Relaxed structures: Co8Cu

One point defect at a time was put into Co8Cu: Co vacancy (next to 10 Co and 2 Cu); Cu-on-Co antisite (next to 10 Co and 2 Cu); Co vacancy (next to 11 Co and 1 Cu). The perfect cell has 27 atoms. Its lattice was held, and the atoms relaxed.

Co8Cu (I4/mmm), spin-polarized, relaxed in r2SCAN:
{"group": "I4/mmm", "cell": {"a": 7.433, "c": 3.545}, "sites": [["Co", "8h", 0.1688, 0.1688, 0.5], ["Co", "8i", 0, 0.3356, 0], ["Cu", "2a", 0, 0, 0]]}

A neutral Co vacancy (next to 10 Co and 2 Cu) in Co8Cu (I4/mmm), 27-atom cell, spin-polarized, relaxed in r2SCAN:
{"group": "Fmm2", "cell": {"a": 10.511, "b": 10.634, "c": 10.511}, "sites": [["Co", "4a", 0, 0, 0.6676], ["Co", "8c", 0, 0.1642, 0.1694], ["Co", "8c", 0, 0.168, 0.8316], ["Co", "8d", 0.1648, 0, 0.1701], ["Co", "8d", 0.1676, 0, 0.8317], ["Co", "8d", 0.1729, 0, 0.5016], ["Co", "16e", 0.1666, 0.1678, 0], ["Co", "16e", 0.1669, 0.1667, 0.6672], ["Co", "16e", 0.1685, 0.1658, 0.3329], ["Cu", "4a", 0, 0, 0.9993], ["Cu", "8c", 0, 0.1614, 0.4966]]}

A neutral Co vacancy (next to 10 Co and 2 Cu) in Co8Cu (I4/mmm), 27-atom cell, spin-polarized, relaxed in PBEsol:
{"group": "Fmm2", "cell": {"a": 10.401, "b": 10.477, "c": 10.401}, "sites": [["Co", "4a", 0, 0, 0.6677], ["Co", "8c", 0, 0.1663, 0.1699], ["Co", "8c", 0, 0.1682, 0.8306], ["Co", "8d", 0.1641, 0, 0.1712], ["Co", "8d", 0.1683, 0, 0.8314], ["Co", "8d", 0.1741, 0, 0.5033], ["Co", "16e", 0.1672, 0.1684, 0], ["Co", "16e", 0.1677, 0.1663, 0.6673], ["Co", "16e", 0.1696, 0.1668, 0.3317], ["Cu", "4a", 0, 0, 0.0001], ["Cu", "8c", 0, 0.1614, 0.4962]]}

A neutral Cu-on-Co antisite (next to 10 Co and 2 Cu) in Co8Cu (I4/mmm), 27-atom cell, spin-polarized, relaxed in r2SCAN:
{"group": "Fmm2", "cell": {"a": 10.511, "b": 10.634, "c": 10.511}, "sites": [["Co", "4a", 0, 0, 0.6683], ["Co", "8c", 0, 0.1665, 0.1673], ["Co", "8c", 0, 0.1667, 0.8308], ["Co", "8d", 0.1668, 0, 0.1678], ["Co", "8d", 0.1677, 0, 0.8314], ["Co", "8d", 0.1733, 0, 0.5024], ["Co", "16e", 0.1675, 0.1667, 0.6673], ["Co", "16e", 0.1678, 0.1671, 0.9999], ["Co", "16e", 0.1693, 0.1675, 0.3322], ["Cu", "4a", 0, 0, 0.3362], ["Cu", "4a", 0, 0, 0.9989], ["Cu", "8c", 0, 0.1655, 0.4997]]}

A neutral Cu-on-Co antisite (next to 10 Co and 2 Cu) in Co8Cu (I4/mmm), 27-atom cell, spin-polarized, relaxed in PBEsol:
{"group": "Fmm2", "cell": {"a": 10.401, "b": 10.477, "c": 10.401}, "sites": [["Co", "4a", 0, 0, 0.6686], ["Co", "8c", 0, 0.1671, 0.8304], ["Co", "8c", 0, 0.1674, 0.1678], ["Co", "8d", 0.168, 0, 0.168], ["Co", "8d", 0.1684, 0, 0.8312], ["Co", "8d", 0.1728, 0, 0.5031], ["Co", "16e", 0.1681, 0.1665, 0.6679], ["Co", "16e", 0.1686, 0.1673, 0.9998], ["Co", "16e", 0.1702, 0.1681, 0.3315], ["Cu", "4a", 0, 0, 0.3345], ["Cu", "4a", 0, 0, 0.9996], ["Cu", "8c", 0, 0.1663, 0.5]]}

A neutral Co vacancy (next to 11 Co and 1 Cu) in Co8Cu (I4/mmm), 27-atom cell, spin-polarized, relaxed in r2SCAN:
{"group": "Imm2", "cell": {"a": 7.433, "b": 10.634, "c": 7.433}, "sites": [["Co", "2a", 0, 0, 0.3386], ["Co", "4c", 0.165, 0.5, 0.4995], ["Co", "4c", 0.1697, 0.5, 0.8322], ["Co", "4c", 0.1716, 0.5, 0.169], ["Co", "4d", 0, 0.3333, 0.6648], ["Co", "4d", 0, 0.3334, 0.3354], ["Co", "8e", 0.1639, 0.1665, 0.5012], ["Co", "8e", 0.1676, 0.1655, 0.1684], ["Co", "8e", 0.1688, 0.1678, 0.8311], ["Cu", "2a", 0, 0, 0.9921], ["Cu", "4d", 0, 0.3338, 0.0009]]}

A neutral Co vacancy (next to 11 Co and 1 Cu) in Co8Cu (I4/mmm), 27-atom cell, spin-polarized, relaxed in PBEsol:
{"group": "Imm2", "cell": {"a": 7.355, "b": 10.477, "c": 7.355}, "sites": [["Co", "2a", 0, 0, 0.3374], ["Co", "4c", 0.1642, 0.5, 0.4997], ["Co", "4c", 0.1696, 0.5, 0.8317], ["Co", "4c", 0.172, 0.5, 0.1701], ["Co", "4d", 0, 0.3333, 0.6634], ["Co", "4d", 0, 0.3334, 0.3379], ["Co", "8e", 0.1626, 0.1654, 0.5011], ["Co", "8e", 0.1686, 0.1649, 0.1684], ["Co", "8e", 0.1704, 0.1686, 0.8305], ["Cu", "2a", 0, 0, 0.9906], ["Cu", "4d", 0, 0.3337, 0.0015]]}
